Crystal record: Sr4CdInSi2 (Pmm2)

This crystal was modelled from Sr2InSi (Amm2) by making a 1 + 1 superlattice of In and Cd (001) planes (on the ordered crystal's own axes).

Structure relaxed by r2SCAN in the program VASP. Also run on that structure: all-electron PBEsol+SOC (FLEUR). Relaxed separately: PBEsol (VASP) and the machine-learned potential PET-OMAD-S.

Computing times, on virtual CPUs of a shared Intel Xeon server
Method | k-points | One run
r2SCAN (VASP) | 9×8×3 | not given
PBEsol (VASP) | 9×8×3 | not given
PBEsol+SOC (FLEUR) | 9×8×3 | 34 min on 8 CPUs
revTPSS (VASP) | 9×8×3 | not given
r2SCAN-L (VASP) | 9×8×3 | not given
PET-OMAD-S | n/a | under 1 s on 1 CPU
One run is the wall time to compute the 8-atom cell from scratch, at fixed geometry with those k-points, plus any analysis of its bands, orbitals and charges, which differs between methods.

Optical values are for the mean permittivity over polarisations, from direct transitions, broadened by 0.1 eV or more, and lack excitons, local fields and phonons. They have a k-mesh of their own (14×12×4), which can leave them a few per cent off. Free electrons have Gaussian fillings of 0.2 eV here, and an assumed damping of 0.1 eV. In tests on known metals, the reflectance of orange or red light was typically 5 points off, but up to 30 in coloured ones such as copper and gold. In tests on known crystals, the index and extinction at 193 nm were typically 0.1 off, and at times 0.6. The density of states is a broadened average over interpolated bands, and can be 20% or more from the value at the Fermi level itself.

Formation energy (eV/atom): r2SCAN gives −0.455, PBEsol gives −0.386, PET-OMAD-S gives −0.391
Volume per atom (Å³): r2SCAN gives 31.97, PBEsol gives 30.83, PET-OMAD-S gives 30.64
Reflectance at 589 nm (%): r2SCAN gives 43.8, PBEsol gives 43.5
Refractive index at 589 nm: r2SCAN gives 2.85, PBEsol gives 2.63
Extinction coefficient at 193 nm: r2SCAN gives 1.57, PBEsol gives 1.63
Bulk modulus (GPa): PET-OMAD-S gives 33
Density of states within 0.4 eV of E_F (states/eV per atom): r2SCAN gives 0.54, PBEsol gives 0.62, PBEsol+SOC gives 0.62

It has no band gap in r2SCAN.

At 0 K, PET-OMAD-S finds no imaginary vibration in a supercell of 64 atoms.

The crystal is orthorhombic (Pmm2). Its primitive cell in POSCAR format:
Sr4CdInSi2
1.0
4.4877 0 0
0 4.7491 0
0 0 12.0005
Si Sr Cd In
2 4 1 1
Direct
0.5 0 0.4309
0.5 0.5 0.9319
0 0 0.002
0 0.5 0.4988
0.5 0.5 0.22
0.5 0 0.7142
0 0 0.3025
0 0.5 0.797